Relaxed structures: MoPd2Au2

One point defect at a time was put into MoPd2Au2: Mo vacancy; O interstitial. The perfect cell has 35 atoms. Its lattice was held, and the atoms relaxed.

A neutral Mo vacancy in MoPd2Au2 (P-3m1), 35-atom cell, relaxed in r2SCAN:
{"group": "P-3", "cell": {"a": 7.421, "c": 11.81}, "sites": [["Au", "2d", "1/3", "2/3", 0.3892], ["Au", "6g", 0.0465, 0.2367, 0.3862], ["Au", "6g", 0.0943, 0.4749, 0.608], ["Mo", "6g", 0.1676, 0.7223, 0.9977], ["Pd", "2d", "1/3", "2/3", 0.8066], ["Pd", "6g", 0.0443, 0.2324, 0.825], ["Pd", "6g", 0.092, 0.4784, 0.1852]]}

A neutral O interstitial in MoPd2Au2 (P-3m1), 35-atom cell, relaxed in r2SCAN:
{"group": "P-3", "cell": {"a": 7.421, "c": 11.81}, "sites": [["Au", "2d", "1/3", "2/3", 0.3912], ["Au", "6g", 0.0501, 0.255, 0.3756], ["Au", "6g", 0.0971, 0.4702, 0.6073], ["Mo", "1a", 0, 0, 0], ["Mo", "6g", 0.1546, 0.7206, 0.9976], ["O", "1b", 0, 0, 0.5], ["Pd", "2d", "1/3", "2/3", 0.8096], ["Pd", "6g", 0.0461, 0.2374, 0.8173], ["Pd", "6g", 0.0936, 0.4784, 0.1834]]}
